Relaxed structures: Pb3HfTi2O9

Hydrostatic pressure was applied to Pb3HfTi2O9. The atoms and the lattice relaxed at each pressure.

Pb3HfTi2O9 (Cmmm), at 2 GPa, relaxed in LDA (VASP):
{"group": "Cmmm", "cell": {"a": 5.566, "b": 16.694, "c": 3.962}, "sites": [["Hf", "2d", 0, 0, 0.5], ["O", "2a", 0, 0, 0], ["O", "4f", 0.25, 0.25, 0.5], ["O", "4i", 0, 0.3278, 0], ["O", "8q", 0.2388, 0.4139, 0.5], ["Pb", "2b", 0, 0.5, 0], ["Pb", "4i", 0, 0.1757, 0], ["Ti", "4j", 0, 0.3332, 0.5]]}

Pb3HfTi2O9 (Cmmm), at 4 GPa, relaxed in LDA (VASP):
{"group": "Cmmm", "cell": {"a": 5.548, "b": 16.638, "c": 3.95}, "sites": [["Hf", "2d", 0, 0, 0.5], ["O", "2a", 0, 0, 0], ["O", "4f", 0.25, 0.25, 0.5], ["O", "4i", 0, 0.3279, 0], ["O", "8q", 0.239, 0.4138, 0.5], ["Pb", "2b", 0, 0.5, 0], ["Pb", "4i", 0, 0.1751, 0], ["Ti", "4j", 0, 0.333, 0.5]]}

Pb3HfTi2O9 (Cmmm), at 8 GPa, relaxed in LDA (VASP):
{"group": "Cmmm", "cell": {"a": 5.514, "b": 16.536, "c": 3.926}, "sites": [["Hf", "2d", 0, 0, 0.5], ["O", "2a", 0, 0, 0], ["O", "4f", 0.25, 0.25, 0.5], ["O", "4i", 0, 0.3281, 0], ["O", "8q", 0.2392, 0.4137, 0.5], ["Pb", "2b", 0, 0.5, 0], ["Pb", "4i", 0, 0.1741, 0], ["Ti", "4j", 0, 0.3326, 0.5]]}
